Crystal record: Sn2Cd2SeTe3 (Cmmm)

This crystal was modelled from Sn2Ge2SeTe3 (Cmmm; itself made from GeTe by substitution) by replacing Ge by Cd.

VASP relaxed the cell in r2SCAN, with PBE PAW potentials (Se, Cd, Sn_d, Te), a 500 eV cutoff, Gaussian smearing of 0.1 eV. A copy was also relaxed with PBEsol (VASP) and the machine-learned potential PET-OMAD-S.

Computing times, on virtual CPUs of a shared AMD EPYC server
Method | k-points | One run
r2SCAN (VASP) | 6×6×9 | not given
r2SCAN (GPAW) | 6×6×9 | 5.1 min on 8 CPUs
PBEsol (VASP) | 6×6×9 | not given
HSE06 (VASP) | 3×3×5 | not given
PET-OMAD-S | n/a | under 1 s on 1 CPU
One run is the wall time to compute the 8-atom cell from scratch, at fixed geometry with those k-points, plus any analysis of its bands, orbitals and charges, which differs between methods.

A machine-learned potential finds that this structure, once disturbed, distorts and gains at least 25 meV per atom. The density of states is a broadened average over interpolated bands, and can be 20% or more from the value at the Fermi level itself.

The crystal is orthorhombic (Cmmm). Its primitive cell in POSCAR format:
Sn2Cd2SeTe3
1.0
4.3115 -6.179 0
4.3115 6.179 0
0 0 4.3179
Cd Se Sn Te
2 1 2 3
Direct
0.7464 0.2536 0.5
0.2536 0.7464 0.5
0.5 0.5 0.5
0.739 0.739 0
0.261 0.261 0
0 0.5 0
0.5 0 0
0 0 0.5

At 0 K, PET-OMAD-S finds a vibration that is very soft or unstable.

Formation energy (eV/atom): r2SCAN gives −0.369, PBEsol gives −0.315, PET-OMAD-S gives −0.320
Volume per atom (Å³): r2SCAN gives 28.76, PBEsol gives 27.73, PET-OMAD-S gives 27.59
Bulk modulus (GPa): PET-OMAD-S gives 47
Density of states at E_F (states/eV per atom): r2SCAN gives 0.20, PBEsol gives 0.24

It has no band gap in r2SCAN.